Relaxed structures: Rb2UBr6

Biaxial strain was applied to Rb2UBr6 in the (001) plane. Positive strain is tensile. The atoms and the rest of the lattice relaxed, so that the only stress is the imposed one.

Rb2UBr6 (Fm-3m), spin-polarized, unstable to distortion according to a learned potential, relaxed in PBEsol (our DFT code):
{"group": "Fm-3m", "cell": {"a": 10.848}, "sites": [["Br", "24e", 0, 0, 0.253], ["Rb", "8c", 0.25, 0.25, 0.25], ["U", "4a", 0, 0, 0]]}

Rb2UBr6 (Fm-3m), spin-polarized, unstable to distortion according to a learned potential, relaxed in r2SCAN (VASP):
{"group": "Fm-3m", "cell": {"a": 11.007}, "sites": [["Br", "24e", 0, 0, 0.2515], ["Rb", "8c", 0.25, 0.25, 0.25], ["U", "4a", 0, 0, 0]]}

Rb2UBr6 (Fm-3m), +1.5% biaxial strain in the (001) plane, spin-polarized, relaxed in PBEsol (our DFT code):
{"group": "I4/mmm", "cell": {"a": 7.786, "c": 10.677}, "sites": [["Br", "4e", 0, 0, 0.2563], ["Br", "8h", 0.25, 0.25, 0], ["Rb", "4d", 0, 0.5, 0.25], ["U", "2a", 0, 0, 0]]}

Rb2UBr6 (Fm-3m), +1.5% biaxial strain in the (001) plane, spin-polarized, relaxed in r2SCAN (VASP):
{"group": "I4/mmm", "cell": {"a": 7.901, "c": 10.832}, "sites": [["Br", "4e", 0, 0, 0.2548], ["Br", "8h", 0.2484, 0.2484, 0], ["Rb", "4d", 0, 0.5, 0.25], ["U", "2a", 0, 0, 0]]}

Rb2UBr6 (Fm-3m), +3% biaxial strain in the (001) plane, spin-polarized, relaxed in PBEsol (our DFT code):
{"group": "I4/mmm", "cell": {"a": 7.901, "c": 10.491}, "sites": [["Br", "4e", 0, 0, 0.2601], ["Br", "8h", 0.2469, 0.2469, 0], ["Rb", "4d", 0, 0.5, 0.25], ["U", "2a", 0, 0, 0]]}

Rb2UBr6 (Fm-3m), +3% biaxial strain in the (001) plane, spin-polarized, relaxed in r2SCAN (VASP):
{"group": "I4/mmm", "cell": {"a": 8.018, "c": 10.625}, "sites": [["Br", "4e", 0, 0, 0.2582], ["Br", "8h", 0.2459, 0.2459, 0], ["Rb", "4d", 0, 0.5, 0.25], ["U", "2a", 0, 0, 0]]}

Rb2UBr6 (Fm-3m), +4.5% biaxial strain in the (001) plane, spin-polarized, relaxed in PBEsol (our DFT code):
{"group": "I4/mmm", "cell": {"a": 8.016, "c": 10.305}, "sites": [["Br", "4e", 0, 0, 0.2642], ["Br", "8h", 0.2439, 0.2439, 0], ["Rb", "4d", 0, 0.5, 0.25], ["U", "2a", 0, 0, 0]]}

Rb2UBr6 (Fm-3m), +4.5% biaxial strain in the (001) plane, spin-polarized, relaxed in r2SCAN (VASP):
{"group": "I4/mmm", "cell": {"a": 8.135, "c": 10.437}, "sites": [["Br", "4e", 0, 0, 0.2623], ["Br", "8h", 0.2429, 0.2429, 0], ["Rb", "4d", 0, 0.5, 0.25], ["U", "2a", 0, 0, 0]]}

Rb2UBr6 (Fm-3m), +4.5% biaxial strain in the (001) plane, other dimensions held, spin-polarized, relaxed in PBEsol (our DFT code):
{"group": "I4/mmm", "cell": {"a": 8.016, "c": 10.848}, "sites": [["Br", "4e", 0, 0, 0.2528], ["Br", "8h", 0.2438, 0.2438, 0], ["Rb", "4d", 0, 0.5, 0.25], ["U", "2a", 0, 0, 0]]}

Rb2UBr6 (Fm-3m), +4.5% biaxial strain in the (001) plane, other dimensions held, spin-polarized, relaxed in r2SCAN (VASP):
{"group": "I4/mmm", "cell": {"a": 8.135, "c": 11.009}, "sites": [["Br", "4e", 0, 0, 0.2515], ["Br", "8h", 0.2423, 0.2423, 0], ["Rb", "4d", 0, 0.5, 0.25], ["U", "2a", 0, 0, 0]]}
